Relaxed structures: Ge6SnSe8

In a sheet of Ge6SnSe8, one Se atom in 16 (site 4 of 4) was replaced by As or I. All runs used one cell of 30 atoms, in which the atoms and the in-plane lattice relaxed.

A sheet of Ge6SnSe8, relaxed in r2SCAN:
30
Lattice="0.0298 15.9592 0 -9.2188 -0.0172 0 0 0 15.9761" pbc="T T F"
Se -2.267 0.281 6.513
Se -7.843 1.791 6.506
Se -3.718 5.859 6.51
Se -6.862 8.252 6.513
Se -3.219 9.779 6.506
Se -8.312 13.83 6.51
Se 0.008 5.321 7.208
Se -4.586 13.292 7.208
Ge -5.696 0.717 7.532
Ge -2.385 2.677 7.531
Ge -5.731 4.568 7.531
Ge -1.071 8.705 7.532
Ge -6.979 10.648 7.531
Ge -1.107 12.556 7.531
Sn 0 0 7.988
Sn -4.594 7.971 7.988
Ge -8.082 3.386 8.446
Ge -2.21 5.294 8.445
Ge -8.118 7.237 8.444
Ge -3.458 11.374 8.446
Ge -6.804 13.265 8.445
Ge -3.493 15.225 8.444
Se -4.603 2.65 8.768
Se -9.197 10.621 8.768
Se -0.877 2.112 9.466
Se -5.97 6.162 9.47
Se -2.327 7.69 9.463
Se -5.471 10.083 9.466
Se -1.346 14.151 9.47
Se -6.922 15.661 9.463

A sheet of Ge6SnSe8, relaxed in HSE06:
30
Lattice="-0.0058 15.9171 0 -9.1906 0.0034 0 0 0 15.9761" pbc="T T F"
Se -2.266 0.259 6.523
Se -7.833 1.84 6.526
Se -3.686 5.869 6.524
Se -6.864 8.219 6.523
Se -3.24 9.797 6.526
Se -8.284 13.829 6.524
Se -0.002 5.305 7.264
Se -4.6 13.265 7.264
Ge -5.707 0.731 7.475
Ge -2.376 2.654 7.474
Ge -5.706 4.575 7.472
Ge -1.115 8.688 7.475
Ge -6.974 10.614 7.474
Ge -1.114 12.532 7.472
Sn 0 0 7.988
Sn -4.598 7.96 7.988
Ge -8.083 3.388 8.504
Ge -2.223 5.306 8.502
Ge -8.082 7.233 8.501
Ge -3.49 11.345 8.504
Ge -6.821 13.266 8.502
Ge -3.489 15.189 8.501
Se -4.596 2.655 8.712
Se -0.004 10.612 8.712
Se -5.956 6.124 9.45
Se -1.364 14.081 9.45
Se -0.912 2.092 9.453
Se -2.332 7.701 9.453
Se -5.51 10.052 9.453
Se -6.93 15.661 9.453

As substituting for Se (site 4 of 4) in a sheet of Ge6SnSe8, 1 in 16, spin-polarized, relaxed in PBEsol:
30
Lattice="0.0177 15.6452 0 -9.112 -0.0102 0 0 0 15.9761" pbc="T T F"
Se -3.735 5.665 6.392
Se -6.805 8.042 6.411
Se -3.207 9.615 6.392
Se -8.233 13.545 6.424
As -2.303 0.48 6.595
Se -7.621 1.779 6.567
Se -9.053 5.12 7.133
Se -4.519 13.139 7.181
Ge -1.094 8.492 7.391
Ge -6.881 10.447 7.411
Ge -1.11 12.323 7.482
Ge -5.712 4.472 7.604
Ge -5.557 0.725 7.684
Sn -0.051 0.001 7.949
Sn -4.551 7.828 7.907
Ge -2.417 2.553 8.002
Ge -2.179 5.121 8.2
Ge -8.056 7.127 8.377
Ge -3.396 11.182 8.37
Ge -6.753 12.984 8.372
Ge -7.957 3.299 8.529
Ge -3.416 14.977 8.57
Se -9.09 10.366 8.667
Se -4.649 2.671 9.071
Se -2.29 7.491 9.373
Se -5.417 9.921 9.391
Se -5.936 6.121 9.479
Se -1.302 13.786 9.507
Se -6.928 15.309 9.476
Se -0.761 2.116 9.735

As substituting for Se (site 4 of 4) in a sheet of Ge6SnSe8, 1 in 16, spin-polarized, relaxed in r2SCAN:
30
Lattice="0.0117 15.8487 0 -9.2324 -0.0067 0 0 0 15.9761" pbc="T T F"
Se -3.786 5.75 6.409
Se -6.876 8.158 6.43
Se -3.244 9.72 6.425
Se -8.362 13.742 6.449
As -2.293 0.514 6.599
Se -7.742 1.793 6.578
Se -9.185 5.19 7.097
Se -4.591 13.294 7.158
Ge -1.106 8.62 7.441
Ge -6.999 10.578 7.457
Ge -1.12 12.476 7.511
Ge -5.767 4.514 7.632
Ge -5.655 0.742 7.702
Sn -4.611 7.925 7.919
Sn -0.05 0.005 7.959
Ge -2.444 2.591 7.995
Ge -2.191 5.172 8.166
Ge -8.158 7.193 8.345
Ge -3.47 11.341 8.359
Ge -6.833 13.173 8.355
Ge -8.08 3.367 8.486
Ge -3.481 15.17 8.511
Se -9.222 10.513 8.699
Se -4.682 2.696 9.062
Se -2.346 7.569 9.372
Se -5.484 10.029 9.39
Se -6.012 6.201 9.464
Se -1.345 13.996 9.488
Se -7.032 15.507 9.475
Se -0.767 2.167 9.709

As substituting for Se (site 4 of 4) in a sheet of Ge6SnSe8, 1 in 16, spin-polarized, relaxed in HSE06:
30
Lattice="-0.0037 15.8075 0 -9.2033 0.0023 0 0 0 15.9761" pbc="T T F"
Se -3.758 5.748 6.411
Se -6.862 8.126 6.425
Se -3.257 9.734 6.432
Se -8.318 13.729 6.465
As -2.307 0.487 6.628
Se -7.711 1.826 6.603
Se -9.147 5.183 7.118
Se -4.591 13.262 7.222
Ge -1.135 8.605 7.364
Ge -6.983 10.536 7.393
Ge -1.118 12.458 7.454
Ge -5.741 4.513 7.58
Ge -5.648 0.758 7.676
Sn -4.6 7.909 7.91
Sn -0.048 0.004 7.961
Ge -2.447 2.58 7.992
Ge -2.178 5.173 8.186
Ge -8.123 7.181 8.371
Ge -3.486 11.298 8.413
Ge -6.833 13.157 8.413
Ge -8.066 3.365 8.54
Se -0.004 10.49 8.633
Ge -3.459 15.117 8.59
Se -4.678 2.706 9.046
Se -2.333 7.566 9.34
Se -6.004 6.167 9.437
Se -5.512 9.987 9.369
Se -1.342 13.92 9.478
Se -7.029 15.495 9.475
Se -0.782 2.16 9.716

I substituting for Se (site 4 of 4) in a sheet of Ge6SnSe8, 1 in 16, relaxed in PBEsol:
30
Lattice="0.0174 15.7871 0 -9.1147 -0.0101 0 0 0 15.9761" pbc="T T F"
I -2.283 0.116 6.123
Se -3.724 5.839 6.384
Se -7.727 1.812 6.46
Se -6.84 8.217 6.501
Se -3.182 9.724 6.53
Se -8.152 13.567 6.585
Se -9.085 5.291 7.127
Se -4.568 13.092 7.302
Ge -5.627 0.71 7.445
Ge -5.724 4.562 7.459
Ge -1.065 8.61 7.513
Ge -1.114 12.404 7.546
Ge -2.371 2.865 7.595
Ge -6.891 10.542 7.62
Sn -4.575 7.902 7.986
Sn -8.977 15.75 8.082
Ge -2.195 5.331 8.278
Ge -7.997 3.36 8.416
Ge -8.029 7.188 8.464
Ge -3.502 15.03 8.483
Ge -3.392 11.21 8.558
Ge -6.738 13.093 8.598
Se -4.598 2.658 8.733
Se -0.01 10.495 8.836
Se -0.93 2.139 9.463
Se -5.918 6.06 9.468
Se -2.27 7.536 9.475
Se -1.432 13.963 9.509
Se -6.689 15.528 9.525
Se -5.403 9.949 9.579

I substituting for Se (site 4 of 4) in a sheet of Ge6SnSe8, 1 in 16, relaxed in r2SCAN:
30
Lattice="-0.0209 16.0169 0 -9.2609 0.012 0 0 0 15.9761" pbc="T T F"
I -2.281 0.022 6.028
Se -3.831 5.956 6.398
Se -7.827 1.875 6.467
Se -6.95 8.357 6.529
Se -3.259 9.849 6.578
Se -8.295 13.774 6.595
Se -9.252 5.391 7.103
Se -4.674 13.288 7.319
Ge -5.705 0.782 7.484
Ge -5.829 4.632 7.519
Ge -1.118 12.578 7.543
Ge -1.111 8.754 7.552
Ge -2.466 2.946 7.664
Ge -7.036 10.698 7.664
Sn -4.675 8.024 8
Sn -9.156 16.003 8.029
Ge -2.233 5.424 8.207
Ge -8.174 3.436 8.387
Ge -8.183 7.296 8.44
Ge -3.539 15.248 8.403
Ge -3.494 11.396 8.565
Ge -6.862 13.327 8.597
Se -4.695 2.744 8.804
Se -0.039 10.648 8.85
Se -0.952 2.164 9.437
Se -6.049 6.196 9.471
Se -2.348 7.596 9.465
Se -1.478 14.18 9.462
Se -6.862 15.78 9.5
Se -5.495 10.083 9.582

I substituting for Se (site 4 of 4) in a sheet of Ge6SnSe8, 1 in 16, relaxed in HSE06:
30
Lattice="-0.0412 15.9941 0 -9.2594 0.0237 0 0 0 15.9761" pbc="T T F"
I -2.319 0.03 6.068
Se -3.806 5.981 6.393
Se -7.819 1.915 6.505
Se -6.955 8.337 6.528
Se -3.279 9.872 6.615
Se -8.279 13.773 6.617
Se -9.24 5.392 7.128
Ge -5.809 4.628 7.446
Se -4.689 13.257 7.388
Ge -5.726 0.783 7.456
Ge -1.143 8.748 7.497
Ge -1.114 12.575 7.471
Ge -2.464 2.937 7.619
Ge -7.048 10.682 7.606
Sn -4.684 8.017 7.985
Sn -9.178 15.996 8.047
Ge -2.23 5.428 8.217
Ge -8.194 3.443 8.45
Ge -8.169 7.292 8.466
Ge -3.54 15.212 8.471
Ge -3.534 11.368 8.649
Ge -6.887 13.343 8.661
Se -4.693 2.751 8.76
Se -0.058 10.639 8.786
Se -0.974 2.193 9.436
Se -6.045 6.173 9.42
Se -2.362 7.6 9.438
Se -1.5 14.104 9.449
Se -6.867 15.772 9.51
Se -5.554 10.036 9.559
